Relaxed structures: Y2Sc3N5

In Y2Sc3N5, one N atom in 15 (next to 3 Sc and 3 Y) was replaced by C or O. All runs used one cell of 30 atoms, in which the atoms and the lattice relaxed.

C substituting for N (next to 3 Sc and 3 Y) in Y2Sc3N5 (C2/m), 1 in 15, spin-polarized, relaxed in PBEsol (VASP):
30
Lattice="5.4362 -4.9311 -0.012 5.4362 4.9311 -0.012 -3.9691 0 7.0389" pbc="T T T"
N 5.452 1.644 -0.007
Y 3.972 -3.287 0.737
Y 3.969 -0.009 0.711
Y 3.969 3.297 0.711
N 2.414 -1.655 1.511
N 7.85 0.011 1.499
C 2.403 1.644 1.504
Sc 6.426 -1.621 2.181
Sc 0.989 -0.023 2.193
Sc 6.434 1.644 2.15
N 4.934 -3.287 2.87
N 4.958 -0.007 2.861
N 4.958 3.294 2.861
Sc 3.449 -1.642 3.502
Sc 8.886 -0.002 3.49
Sc 3.461 1.644 3.535
N 1.948 -3.287 4.147
N 1.945 -0.012 4.171
N 1.945 3.299 4.171
Sc 5.906 -0.006 4.839
Sc 0.47 1.644 4.85
Sc 0.47 -1.637 4.851
N 4.494 -1.641 5.498
N -0.943 -0.003 5.51
N 4.486 1.644 5.507
Y 2.938 -3.287 6.253
Y 2.953 -0.003 6.296
Y 2.953 3.29 6.296
N 1.456 -1.641 7.016
N 6.893 -0.003 7.004
